Relaxed structures: ZrOS

A uniaxial stress strained ZrOS along [110]. Positive strain is tensile. Indices refer to the conventional cell of the ordered crystal (P4/nmm). The atoms and the rest of the lattice relaxed, so that the only stress is the imposed one.

ZrOS (P4/nmm), +1% uniaxial strain along [110], relaxed in PBEsol (VASP):
{"group": "Cmme", "cell": {"a": 5.037, "b": 5.098, "c": 6.311}, "sites": [["O", "4a", 0.25, 0, 0], ["S", "4g", 0, 0.25, 0.6265], ["Zr", "4g", 0, 0.25, 0.1967]]}

ZrOS (P4/nmm), +2% uniaxial strain along [110], relaxed in PBEsol (VASP):
{"group": "Cmme", "cell": {"a": 5.026, "b": 5.149, "c": 6.292}, "sites": [["O", "4a", 0.25, 0, 0], ["S", "4g", 0, 0.25, 0.6265], ["Zr", "4g", 0, 0.25, 0.1965]]}

ZrOS (P4/nmm), +3% uniaxial strain along [110], relaxed in PBEsol (VASP):
{"group": "Cmme", "cell": {"a": 5.016, "b": 5.199, "c": 6.274}, "sites": [["O", "4a", 0.25, 0, 0], ["S", "4g", 0, 0.25, 0.6265], ["Zr", "4g", 0, 0.25, 0.1962]]}

ZrOS (P4/nmm), +3% uniaxial strain along [110], other dimensions held, relaxed in PBEsol (VASP):
{"group": "Cmme", "cell": {"a": 5.048, "b": 5.199, "c": 6.329}, "sites": [["O", "4a", 0.25, 0, 0], ["S", "4g", 0, 0.25, 0.6268], ["Zr", "4g", 0, 0.25, 0.1955]]}
